Relaxed structures: CdTe

A uniaxial stress strained CdTe along [111]. Positive strain is tensile. The atoms and the rest of the lattice relaxed, so that the only stress is the imposed one.

CdTe (F-43m), -1% uniaxial strain along [111], relaxed in WC (Quantum ESPRESSO):
{"group": "R3m", "cell": {"a": 4.615, "c": 11.158}, "sites": [["Cd", "3a", 0, 0, 0.9991], ["Te", "3a", 0, 0, 0.2509]]}

CdTe (F-43m), -1% uniaxial strain along [111], relaxed in r2SCAN+D3(BJ) (GPAW):
{"group": "R3m", "cell": {"a": 4.61, "c": 11.145}, "sites": [["Cd", "3a", 0, 0, 0.0009], ["Te", "3a", 0, 0, 0.7491]]}

CdTe (F-43m), -1% uniaxial strain along [111], relaxed in PBE (CP2K):
{"group": "R3m", "cell": {"a": 4.717, "c": 11.407}, "sites": [["Cd", "3a", 0, 0, 0.9992], ["Te", "3a", 0, 0, 0.2508]]}

CdTe (F-43m), -0.5% uniaxial strain along [111], relaxed in WC (Quantum ESPRESSO):
{"group": "R3m", "cell": {"a": 4.608, "c": 11.215}, "sites": [["Cd", "3a", 0, 0, 0.9996], ["Te", "3a", 0, 0, 0.2504]]}

CdTe (F-43m), -0.5% uniaxial strain along [111], relaxed in r2SCAN+D3(BJ) (GPAW):
{"group": "R3m", "cell": {"a": 4.603, "c": 11.201}, "sites": [["Cd", "3a", 0, 0, 0.9995], ["Te", "3a", 0, 0, 0.2505]]}

CdTe (F-43m), -0.5% uniaxial strain along [111], relaxed in PBE (CP2K):
{"group": "R3m", "cell": {"a": 4.71, "c": 11.465}, "sites": [["Cd", "3a", 0, 0, 0.9996], ["Te", "3a", 0, 0, 0.2504]]}

CdTe (F-43m), +0.5% uniaxial strain along [111], relaxed in WC (Quantum ESPRESSO):
{"group": "R3m", "cell": {"a": 4.594, "c": 11.327}, "sites": [["Cd", "3a", 0, 0, 0.9996], ["Te", "3a", 0, 0, 0.7504]]}

CdTe (F-43m), +0.5% uniaxial strain along [111], relaxed in r2SCAN+D3(BJ) (GPAW):
{"group": "R3m", "cell": {"a": 4.589, "c": 11.314}, "sites": [["Cd", "3a", 0, 0, 0.0004], ["Te", "3a", 0, 0, 0.2496]]}

CdTe (F-43m), +0.5% uniaxial strain along [111], relaxed in PBE (CP2K):
{"group": "R3m", "cell": {"a": 4.697, "c": 11.58}, "sites": [["Cd", "3a", 0, 0, 0.0004], ["Te", "3a", 0, 0, 0.2496]]}

CdTe (F-43m), +1% uniaxial strain along [111], relaxed in WC (Quantum ESPRESSO):
{"group": "R3m", "cell": {"a": 4.587, "c": 11.384}, "sites": [["Cd", "3a", 0, 0, 0.9991], ["Te", "3a", 0, 0, 0.7509]]}

CdTe (F-43m), +1% uniaxial strain along [111], relaxed in r2SCAN+D3(BJ) (GPAW):
{"group": "R3m", "cell": {"a": 4.582, "c": 11.37}, "sites": [["Cd", "3a", 0, 0, 0.0009], ["Te", "3a", 0, 0, 0.2491]]}

CdTe (F-43m), +1% uniaxial strain along [111], relaxed in PBE (CP2K):
{"group": "R3m", "cell": {"a": 4.691, "c": 11.637}, "sites": [["Cd", "3a", 0, 0, 0.9992], ["Te", "3a", 0, 0, 0.7508]]}

CdTe (F-43m), +1% uniaxial strain along [111], other dimensions held, relaxed in WC (Quantum ESPRESSO):
{"group": "R3m", "cell": {"a": 4.601, "c": 11.384}, "sites": [["Cd", "3a", 0, 0, 0.9993], ["Te", "3a", 0, 0, 0.7507]]}

CdTe (F-43m), +1% uniaxial strain along [111], other dimensions held, relaxed in r2SCAN+D3(BJ) (GPAW):
{"group": "R3m", "cell": {"a": 4.596, "c": 11.37}, "sites": [["Cd", "3a", 0, 0, 0.9993], ["Te", "3a", 0, 0, 0.7507]]}

CdTe (F-43m), +1% uniaxial strain along [111], other dimensions held, relaxed in PBE (CP2K):
{"group": "R3m", "cell": {"a": 4.704, "c": 11.637}, "sites": [["Cd", "3a", 0, 0, 0.9994], ["Te", "3a", 0, 0, 0.7506]]}
